Triclinic Cu5SbAsO10 from first principles

This crystal was modelled from Cu5As2O10 (P-1) by replacing 50% of the As by Sb in an ordered pattern.

Method
r2SCAN: meta-GGA DFT (our DFT code), gave the structure
PBEsol: plane-wave DFT (our DFT code), relaxed for itself

Computing times, on virtual CPUs of a shared Intel Xeon (Granite Rapids) server
Method | k-points | One run
r2SCAN (our DFT code) | 7×6×6 | 4.7 min on 16 CPUs
r2SCAN (VASP) | 7×6×6 | not given
PBEsol (our DFT code) | 7×6×6 | 3.8 min on 16 CPUs
r2SCAN (our DFT code, second run) | 7×6×6 | 3.7 min on 16 CPUs
One run is the wall time to compute the 17-atom cell from scratch, at fixed geometry with those k-points, plus any analysis of its bands, orbitals and charges, which differs between methods.

Bulk Cu5SbAsO10 was computed with parallel spins. At its relaxed geometry under PBEsol, the lower of two antiparallel starts ends within 15 meV per magnetic atom, so the true order is left open. That test may not hold for r2SCAN, which finds much larger moments.

Structure
The crystal is triclinic, P1 (No. 1), with a = 5.210 Å, b = 6.254 Å, c = 6.401 Å, α = 100.8°, β = 96.6°, γ = 94.9°. Its sites are O (0.014, 0.958, 0.780), (0.995, 0.052, 0.215), (0.586, 0.176, 0.948), (0.426, 0.812, 0.076), (0.821, 0.587, 0.852), (0.203, 0.431, 0.164), (0.699, 0.177, 0.480), (0.295, 0.806, 0.489), (0.243, 0.396, 0.644), (0.709, 0.599, 0.357); Cu (0.001, 0.000, 0.494), (0.873, 0.332, 0.278), (0.124, 0.676, 0.711), (0.281, 0.114, 0.081), (0.735, 0.886, 0.932); Sb (0.584, 0.339, 0.724); As (0.410, 0.660, 0.273).

Stability
At 0 K, the machine-learned potential MACE-MPA-0 finds no imaginary vibration in a supercell of 34 atoms.

Properties
Property | Method and value
Band gap (eV) | r2SCAN gives 0.64, PBEsol gives 0.00
Formation energy (eV/atom) | r2SCAN gives −0.946
Spin moment per atom (μB) | r2SCAN gives 0.29, PBEsol gives 0.18
Volume per atom (Å³) | r2SCAN gives 11.90

In r2SCAN the valence edge is mainly O p and Cu d; the conduction edge is mainly Cu d. Local-orbital PBEsol in the program SIESTA disagrees on the spin moment per atom, giving 0.00 μB. The hybrid HSE06 in our DFT code has no result, as its electronic state failed the program's own checks.